Relaxed structures: ZrTiO4

In ZrTiO4, a fraction x of the Ti atoms was replaced by Si. Every composition used one cell of 12 atoms with 2 of these sites, and the atoms and the lattice relaxed.

ZrTiO4 (Pmn21), relaxed in HSE06 (VASP):
{"group": "Pmn2_1", "cell": {"a": 3.127, "b": 9.861, "c": 5.006}, "sites": [["O", "2a", 0, 0.0177, 0.3361], ["O", "2a", 0, 0.196, 0.6888], ["O", "2a", 0, 0.5245, 0.163], ["O", "2a", 0, 0.7311, 0.8079], ["Ti", "2a", 0, 0.8975, 0.0467], ["Zr", "2a", 0, 0.3784, 0.4576]]}

ZrTiO4 (Pmn21), relaxed in PBEsol (VASP):
{"group": "Pmn2_1", "cell": {"a": 3.119, "b": 9.849, "c": 5.003}, "sites": [["O", "2a", 0, 0.0171, 0.3411], ["O", "2a", 0, 0.1979, 0.6926], ["O", "2a", 0, 0.5242, 0.1596], ["O", "2a", 0, 0.7325, 0.8033], ["Ti", "2a", 0, 0.8968, 0.0491], ["Zr", "2a", 0, 0.3781, 0.4544]]}

ZrTiO4 (Pmn21), relaxed in r2SCAN (VASP):
{"group": "Pmn2_1", "cell": {"a": 3.133, "b": 9.853, "c": 4.986}, "sites": [["O", "2a", 0, 0.0134, 0.3639], ["O", "2a", 0, 0.2029, 0.6993], ["O", "2a", 0, 0.5208, 0.1349], ["O", "2a", 0, 0.7378, 0.7994], ["Ti", "2a", 0, 0.8959, 0.0684], ["Zr", "2a", 0, 0.3772, 0.4341]]}

ZrTiO4 (Pmn21), relaxed in mBEEF (VASP):
{"group": "Pmn2_1", "cell": {"a": 3.131, "b": 9.867, "c": 5.025}, "sites": [["O", "2a", 0, 0.0159, 0.3458], ["O", "2a", 0, 0.1982, 0.6921], ["O", "2a", 0, 0.5234, 0.1528], ["O", "2a", 0, 0.7327, 0.8056], ["Ti", "2a", 0, 0.897, 0.0585], ["Zr", "2a", 0, 0.3786, 0.4451]]}

Zr2TiSiO8 (Pm), unstable to distortion according to a learned potential, relaxed in PBEsol (VASP):
{"group": "Pm", "cell": {"a": 4.814, "b": 3.062, "c": 9.763, "beta": 90.04}, "sites": [["O", "1a", 0.1652, 0, 0.7814], ["O", "1a", 0.3149, 0, 0.2628], ["O", "1a", 0.6913, 0, 0.4392], ["O", "1a", 0.8138, 0, 0.0041], ["O", "1b", 0.205, 0.5, 0.0585], ["O", "1b", 0.2853, 0.5, 0.5153], ["O", "1b", 0.6624, 0.5, 0.7269], ["O", "1b", 0.8564, 0.5, 0.226], ["Si", "1a", 0.0541, 0, 0.1426], ["Ti", "1b", 0.5422, 0.5, 0.3421], ["Zr", "1a", 0.4519, 0, 0.6225], ["Zr", "1b", 0.9574, 0.5, 0.8787]]}

Zr2TiSiO8 (Pm), unstable to distortion according to a learned potential, relaxed in r2SCAN (VASP):
{"group": "Pm", "cell": {"a": 4.791, "b": 3.076, "c": 9.804, "beta": 90.25}, "sites": [["O", "1a", 0.1621, 0, 0.7822], ["O", "1a", 0.3172, 0, 0.2616], ["O", "1a", 0.6925, 0, 0.4401], ["O", "1a", 0.8155, 0, 0.0057], ["O", "1b", 0.2072, 0.5, 0.0587], ["O", "1b", 0.2824, 0.5, 0.5145], ["O", "1b", 0.6589, 0.5, 0.727], ["O", "1b", 0.8588, 0.5, 0.2255], ["Si", "1a", 0.0583, 0, 0.1419], ["Ti", "1b", 0.5464, 0.5, 0.3414], ["Zr", "1a", 0.4465, 0, 0.622], ["Zr", "1b", 0.9543, 0.5, 0.8794]]}

Zr2TiSiO8 (Pm), unstable to distortion according to a learned potential, relaxed in mBEEF (VASP):
{"group": "Pm", "cell": {"a": 4.826, "b": 3.071, "c": 9.774, "beta": 90.52}, "sites": [["O", "1a", 0.1604, 0, 0.7815], ["O", "1a", 0.3173, 0, 0.2611], ["O", "1a", 0.6892, 0, 0.44], ["O", "1a", 0.8206, 0, 0.0049], ["O", "1b", 0.2041, 0.5, 0.0597], ["O", "1b", 0.2855, 0.5, 0.5155], ["O", "1b", 0.6568, 0.5, 0.7287], ["O", "1b", 0.8566, 0.5, 0.2261], ["Si", "1a", 0.0606, 0, 0.1414], ["Ti", "1b", 0.5495, 0.5, 0.3405], ["Zr", "1a", 0.4445, 0, 0.6224], ["Zr", "1b", 0.9549, 0.5, 0.8781]]}

ZrSiO4 (Pmn21), relaxed in HSE06 (VASP):
{"group": "Pmn2_1", "cell": {"a": 2.984, "b": 9.681, "c": 4.577}, "sites": [["O", "2a", 0, 0.0164, 0.3456], ["O", "2a", 0, 0.1843, 0.7029], ["O", "2a", 0, 0.5347, 0.1669], ["O", "2a", 0, 0.7601, 0.7929], ["Si", "2a", 0, 0.903, 0.0507], ["Zr", "2a", 0, 0.3644, 0.4411]]}

ZrSiO4 (Pmn21), relaxed in PBEsol (VASP):
{"group": "Pmn2_1", "cell": {"a": 2.975, "b": 9.698, "c": 4.546}, "sites": [["O", "2a", 0, 0.0147, 0.3589], ["O", "2a", 0, 0.1882, 0.7085], ["O", "2a", 0, 0.5394, 0.1652], ["O", "2a", 0, 0.7628, 0.7847], ["Si", "2a", 0, 0.9017, 0.0591], ["Zr", "2a", 0, 0.3644, 0.4236]]}

ZrSiO4 (Pmn21), relaxed in r2SCAN (VASP):
{"group": "Pmn2_1", "cell": {"a": 2.984, "b": 9.691, "c": 4.531}, "sites": [["O", "2a", 0, 0.0133, 0.3656], ["O", "2a", 0, 0.189, 0.711], ["O", "2a", 0, 0.5381, 0.1547], ["O", "2a", 0, 0.7662, 0.7865], ["Si", "2a", 0, 0.9019, 0.0659], ["Zr", "2a", 0, 0.3631, 0.4162]]}

ZrSiO4 (Pmn21), relaxed in mBEEF (VASP):
{"group": "Pmn2_1", "cell": {"a": 2.981, "b": 9.7, "c": 4.592}, "sites": [["O", "2a", 0, 0.0161, 0.3458], ["O", "2a", 0, 0.1843, 0.7018], ["O", "2a", 0, 0.5361, 0.1688], ["O", "2a", 0, 0.7603, 0.7933], ["Si", "2a", 0, 0.9028, 0.0521], ["Zr", "2a", 0, 0.3647, 0.4383]]}
